Relaxed structures: FeSb2

A uniaxial stress strained FeSb2 along [001]. Positive strain is tensile. The atoms and the rest of the lattice relaxed, so that the only stress is the imposed one.

FeSb2 (I4/mcm), spin-polarized, relaxed in PBEsol:
{"group": "I4/mcm", "cell": {"a": 6.282, "c": 5.666}, "sites": [["Fe", "4a", 0, 0, 0.25], ["Sb", "8h", 0.1654, 0.3346, 0]]}

FeSb2 (I4/mcm), -1% uniaxial strain along [001], spin-polarized, relaxed in PBEsol:
{"group": "I4/mcm", "cell": {"a": 6.299, "c": 5.609}, "sites": [["Fe", "4a", 0, 0, 0.25], ["Sb", "8h", 0.1651, 0.3349, 0]]}

FeSb2 (I4/mcm), -0.5% uniaxial strain along [001], spin-polarized, relaxed in PBEsol:
{"group": "I4/mcm", "cell": {"a": 6.291, "c": 5.637}, "sites": [["Fe", "4a", 0, 0, 0.25], ["Sb", "8h", 0.1652, 0.3348, 0]]}

FeSb2 (I4/mcm), +0.5% uniaxial strain along [001], spin-polarized, relaxed in PBEsol:
{"group": "I4/mcm", "cell": {"a": 6.276, "c": 5.694}, "sites": [["Fe", "4a", 0, 0, 0.25], ["Sb", "8h", 0.1656, 0.3344, 0]]}

FeSb2 (I4/mcm), +1% uniaxial strain along [001], spin-polarized, relaxed in PBEsol:
{"group": "I4/mcm", "cell": {"a": 6.27, "c": 5.722}, "sites": [["Fe", "4a", 0, 0, 0.25], ["Sb", "8h", 0.1657, 0.3343, 0]]}

FeSb2 (I4/mcm), +1% uniaxial strain along [001], other dimensions held, spin-polarized, relaxed in PBEsol:
{"group": "I4/mcm", "cell": {"a": 6.283, "c": 5.722}, "sites": [["Fe", "4a", 0, 0, 0.25], ["Sb", "8h", 0.1656, 0.3344, 0]]}
